Relaxed structures: BaScAuSe3

In BaScAuSe3, every Ba atom was replaced by Ca, Sr or Pb. Each began in the structure of BaScAuSe3, and the atoms and the lattice relaxed within its symmetry.

BaScAuSe3 (P21/m), relaxed in r2SCAN (VASP):
{"group": "P2_1/m", "cell": {"a": 8.316, "b": 4.117, "c": 9.488, "beta": 107.04}, "sites": [["Au", "2e", 0.1025, 0.75, 0.5911], ["Ba", "2e", 0.2161, 0.75, 0.2575], ["Sc", "2e", 0.3215, 0.25, 0.8418], ["Se", "2e", 0.106, 0.75, 0.8678], ["Se", "2e", 0.2815, 0.25, 0.5454], ["Se", "2e", 0.4507, 0.25, 0.1404]]}

CaScAuSe3 (P21/m), relaxed in PBEsol (VASP):
{"group": "P2_1/m", "cell": {"a": 7.568, "b": 3.884, "c": 9.212, "beta": 104.57}, "sites": [["Au", "2e", 0.1201, 0.75, 0.5803], ["Ca", "2e", 0.2214, 0.75, 0.2681], ["Sc", "2e", 0.3203, 0.25, 0.8282], ["Se", "2e", 0.0771, 0.75, 0.8519], ["Se", "2e", 0.3273, 0.25, 0.5306], ["Se", "2e", 0.4222, 0.25, 0.1334]]}

SrScAuSe3 (P21/m), relaxed in PBEsol (VASP):
{"group": "P2_1/m", "cell": {"a": 7.817, "b": 3.978, "c": 9.293, "beta": 105.53}, "sites": [["Au", "2e", 0.1089, 0.75, 0.5899], ["Sc", "2e", 0.319, 0.25, 0.8347], ["Se", "2e", 0.0892, 0.75, 0.8636], ["Se", "2e", 0.3042, 0.25, 0.5384], ["Se", "2e", 0.4364, 0.25, 0.137], ["Sr", "2e", 0.2191, 0.75, 0.2645]]}

PbScAuSe3 (P21/m), relaxed in PBEsol (VASP):
{"group": "P2_1/m", "cell": {"a": 7.681, "b": 3.934, "c": 9.535, "beta": 106.25}, "sites": [["Au", "2e", 0.1038, 0.75, 0.5969], ["Pb", "2e", 0.239, 0.75, 0.2795], ["Sc", "2e", 0.3137, 0.25, 0.8318], ["Se", "2e", 0.0787, 0.75, 0.8585], ["Se", "2e", 0.3072, 0.25, 0.5425], ["Se", "2e", 0.4302, 0.25, 0.1285]]}

PbScAuSe3 (P21/m), held on the lattice of BaScAuSe3, relaxed in r2SCAN (VASP):
{"group": "P2_1/m", "cell": {"a": 8.316, "b": 4.117, "c": 9.485, "beta": 107.05}, "sites": [["Au", "2e", 0.1122, 0.75, 0.5232], ["Pb", "2e", 0.1977, 0.75, 0.198], ["Sc", "2e", 0.3197, 0.25, 0.8343], ["Se", "2e", 0.1046, 0.75, 0.8677], ["Se", "2e", 0.3003, 0.25, 0.5476], ["Se", "2e", 0.4444, 0.25, 0.1364]]}

PbScAuSe3 (P21/m), held on the lattice of BaScAuSe3, relaxed in PBEsol (VASP):
{"group": "P2_1/m", "cell": {"a": 8.129, "b": 4.064, "c": 9.38, "beta": 107.06}, "sites": [["Au", "2e", 0.1153, 0.75, 0.5269], ["Pb", "2e", 0.2008, 0.75, 0.206], ["Sc", "2e", 0.3159, 0.25, 0.8291], ["Se", "2e", 0.1017, 0.75, 0.8648], ["Se", "2e", 0.3083, 0.25, 0.5424], ["Se", "2e", 0.4435, 0.25, 0.1335]]}
